Computed properties of NaAsTi2O6 (C2/m)

NaAsTi2O6 was derived from NaBiTi2O6 (C2/m) by replacing Bi by As.

Method
The geometry is from HSE06 (our DFT code, 420 eV cutoff) under symmetry constraints. Single-point runs followed with local-orbital PBEsol+U (SIESTA; U = 3.5 eV on Ti 3d). Values from r2SCAN (our DFT code) follow a separate relaxation.

Computing times, on virtual CPUs of a shared AMD EPYC server
Method | k-points | One run
HSE06 (our DFT code) | 5×5×5 | 74 s on 2 CPUs
HSE06 (VASP) | 3×3×3 | not given
r2SCAN (our DFT code) | 5×5×5 | 28 s on 1 CPU
PBEsol+U (SIESTA) | 5×5×5 | not given
r2SCAN+D3(BJ)-ATM (our DFT code) | 5×5×5 | 22 s on 1 CPU
DD-PBE0 (VASP) | 3×3×3 | not given
HSE06+BSE (VASP) | 7×7×6 | not given
One run is the wall time to compute the 10-atom cell from scratch, at fixed geometry with those k-points, plus any analysis of its bands, orbitals and charges, which differs between methods. One run of DD-PBE0 (VASP) leaves out the run for its permittivity. Semilocal runs correct the energies, forces and stresses of HSE06 (VASP) for a coarse k-mesh, and a single run's time leaves them out. The time of a method with +BSE in its name includes its semilocal bands and screening, but not the run whose gap it borrows.

A machine-learned potential finds that this structure, once disturbed, distorts and gains at least 56 meV per atom.

Structure
The crystal is monoclinic (C2/m). Its primitive cell in fractional coordinates:
a, b, c = 5.889, 5.889, 5.236 Å; α, β, γ = 111.26°, 111.26°, 53.85°
O 0.3448 0.3448 0.6529
O 0.6552 0.6552 0.3471
O 0.8719 0.3798 0.8257
O 0.1281 0.6202 0.1743
O 0.6202 0.1281 0.1743
O 0.3798 0.8719 0.8257
Na 0 0 0
Ti 0.2726 0.2726 0.8945
Ti 0.7274 0.7274 0.1055
As 0.5 0.5 0.5

Properties
Property | Method and value
Band gap (eV) | HSE06 gives 3.16, r2SCAN gives 2.15, PBEsol+U gives 2.43
Formation energy (eV/atom) | HSE06 gives −2.338, r2SCAN gives −2.438
Volume per atom (Å³) | HSE06 gives 13.40, r2SCAN gives 13.35
Harmonic-mean electron mass (m_e) | r2SCAN gives 1.454, PBEsol+U gives 1.197

In HSE06 the gap is indirect. TASK in the program GPAW has no result, as it didn't converge within the allowed steps. Excitons were added by the Bethe-Salpeter equation (HSE06+BSE, in VASP), on r2SCAN bands moved rigidly to the gap of HSE06. In tests, such excitons' binding energies lay 10 to 90% above those of published calculations. The ions are held still. In a polar crystal their screening weakens the real binding, at times severalfold if it is well under 1 eV. The equation's k-mesh and limited bands can put its refractive index 5% off, or 10% near the absorption edge. HSE06's gap is often 1 to 3 eV too narrow in a wide-gap crystal, and about 1 eV in a thin film, which puts the excitons too low by as much, and an index up to 15% too high. In HSE06+BSE, the lowest direct exciton's binding energy is 0.46 eV, the lowest bright exciton's energy is 2.80 eV and the mean refractive index at 589 nm is 2.53. The binding energy counts from the smallest direct gap, and that exciton is bright.

Stability
At 0 K, PBEsol in our DFT code finds it unstable, with imaginary vibration at the zone centre (down to 136i cm⁻¹).